Relaxed structures: SrMgSi

In SrMgSi, every Mg atom was replaced by Be, Zn, Cd or Pb. Each began in the structure of SrMgSi, and the atoms and the lattice relaxed within its symmetry.

SrMgSi (Pnma), relaxed in PBEsol (ABINIT):
{"group": "Pnma", "cell": {"a": 7.734, "b": 4.57, "c": 8.377}, "sites": [["Mg", "4c", 0.1454, 0.25, 0.4342], ["Si", "4c", 0.2187, 0.75, 0.6095], ["Sr", "4c", 0.0145, 0.25, 0.8155]]}

SrMgSi (Pnma), relaxed in vdW-DF-cx (SIESTA):
{"group": "Pnma", "cell": {"a": 7.776, "b": 4.592, "c": 8.494}, "sites": [["Mg", "4c", 0.1437, 0.25, 0.4359], ["Si", "4c", 0.2209, 0.75, 0.6109], ["Sr", "4c", 0.0155, 0.25, 0.8166]]}

SrBeSi (Pnma), relaxed in r2SCAN (VASP):
{"group": "Pnma", "cell": {"a": 7.422, "b": 3.887, "c": 9.428}, "sites": [["Be", "4c", 0.0834, 0.25, 0.4901], ["Si", "4c", 0.2091, 0.75, 0.5675], ["Sr", "4c", 0.0002, 0.25, 0.8094]]}

SrZnSi (Pnma), relaxed in r2SCAN (VASP):
{"group": "Pnma", "cell": {"a": 7.74, "b": 4.511, "c": 7.601}, "sites": [["Si", "4c", 0.2001, 0.75, 0.5928], ["Sr", "4c", 0.0003, 0.25, 0.7964], ["Zn", "4c", 0.1767, 0.25, 0.4172]]}

SrPbSi (Pnma), relaxed in r2SCAN (VASP):
{"group": "Pnma", "cell": {"a": 7.696, "b": 4.521, "c": 9.953}, "sites": [["Pb", "4c", 0.1636, 0.25, 0.4321], ["Si", "4c", 0.2173, 0.75, 0.6088], ["Sr", "4c", 0.0131, 0.25, 0.8156]]}

SrPbSi (Pnma), relaxed in vdW-DF-cx (SIESTA):
{"group": "Pnma", "cell": {"a": 7.64, "b": 4.572, "c": 9.721}, "sites": [["Pb", "4c", 0.1649, 0.25, 0.4275], ["Si", "4c", 0.2216, 0.75, 0.6131], ["Sr", "4c", 0.0148, 0.25, 0.8164]]}
